In6MoO12 (R-3)

In6MoO12 was derived from In6WO12 (R-3) by replacing W by Mo.

How was it computed?
We optimised the atoms and lattice with plane-wave PBEsol in VASP, keeping the symmetry. We then ran the hybrid HSE06@PBE (GPAW) on the result. For comparison we relaxed it with the machine-learned potential CHGNet 0.3.0.

Computing times, on virtual CPUs of a shared server
Method | k-points | One run
PBEsol (VASP) | 3×3×3 | not given
r2SCAN (VASP) | 3×3×3 | not given
HSE06@PBE (GPAW) | 2×2×2 | 2.8 min on 4 CPUs
CHGNet 0.3.0 | n/a | under 1 s on 1 CPU
One run is the wall time to compute the 19-atom cell from scratch, at fixed geometry with those k-points, plus any analysis of its bands, orbitals and charges, which differs between methods.

Where are the atoms?
The crystal is trigonal (R-3). Its primitive cell in extended XYZ format, in Å:
19
Lattice="4.758 2.747 2.985 -4.758 2.747 2.985 0 -5.494 2.985" pbc="T T T"
O -0.853 -1.804 5.419
O -1.136 1.64 5.419
O 1.988 0.163 5.419
O 0.853 1.804 3.536
O 1.136 -1.64 3.536
O -1.988 -0.163 3.536
O 4.079 1.291 4.048
O 3.158 -2.887 4.907
O 0.921 4.178 4.907
O -4.079 -1.291 4.907
O -3.158 2.887 4.048
O -0.921 -4.178 4.048
In -0.867 -2.062 3.183
In -1.353 1.782 3.183
In 2.219 0.281 3.183
In 0.867 2.062 5.772
In 1.353 -1.782 5.772
In -2.219 -0.281 5.772
Mo 0 0 0

In has 6 O at 2.08 to 2.29 Å; Mo has 6 O at 1.93 Å.

What does the calculation predict?
Property | Method and value
Band gap (eV) | PBEsol gives 2.07, HSE06@PBE gives 3.67
Formation energy (eV/atom) | PBEsol gives −1.730
Volume per atom (Å³) | PBEsol gives 12.32, CHGNet 0.3.0 gives 12.76
Bulk modulus (GPa) | CHGNet 0.3.0 gives 133
Harmonic-mean electron mass (m_e) | PBEsol gives 0.260

In PBEsol the gap is indirect; the valence edge is mainly O p; the conduction edge is mainly In s and O s.

What is known of its stability?
At 0 K, CHGNet 0.3.0 finds no imaginary vibration at the zone centre.